Trigonal CdSnN2 from first principles

This crystal was modelled from ZnGeN2 (R3m; itself made from GaSb by substitution) by replacing Ge by Sn, then replacing Zn by Cd.

Method
LDA: plane-wave DFT (VASP), gave the structure
MACE-MPA-0: machine-learned potential, relaxed for itself

Computing times, on virtual CPUs of a shared server
Method | k-points | Work | Runs | Total CPU time
LDA (VASP) | 13×13×13 | 4 cells of 4 atoms, relaxed, with phonons | 99 | 16 h
r2SCAN (VASP) | 13×13×13 | 4 cells of 4 atoms, fixed geometry | 16 | 58 min
MACE-MPA-0 | n/a | 4 cells of 4 atoms, relaxed, some with phonons and elastic constants | 144 | 1.1 min
This crystal was computed as one of a series. A total includes any relaxation, mostly from another method's geometry, and further runs for band edges, spin states, other properties or references, whose cells and meshes can differ.

The Fermi velocity is from interpolated bands, which at times puts it 10 to 20% too low. The density of states is a broadened average over interpolated bands, and can be 20% or more from the value at the Fermi level itself.

Properties
Property | LDA | MACE-MPA-0
Formation energy (eV/atom) | 0.134 | 0.332
Volume per atom (Å³) | 15.33 | 16.27
Bulk modulus (GPa) | n/a | 122
Density of states at E_F (states/eV per atom) | 0.16 | n/a
Highest phonon at Γ (cm⁻¹) | 657 | 600
Mean Fermi velocity (10⁵ m/s) | 1.9 | n/a

It has no band gap in LDA, and the states at the Fermi level are mainly N p.

Stability
At 0 K, LDA finds no imaginary vibration at the zone centre. In LDA it is unstable against its elements.

Structure
data_CdSnN2
_symmetry_space_group_name_H-M 'R3m'
_symmetry_Int_Tables_number 160
_cell_length_a 3.493
_cell_length_b 3.493
_cell_length_c 17.408
_cell_angle_alpha 90
_cell_angle_beta 90
_cell_angle_gamma 120
loop_
_atom_site_label
_atom_site_fract_x
_atom_site_fract_y
_atom_site_fract_z
N1 0 0 0.3711
N2 0 0 0.8813
Cd1 0 0 0.5022
Sn1 0 0 0.9954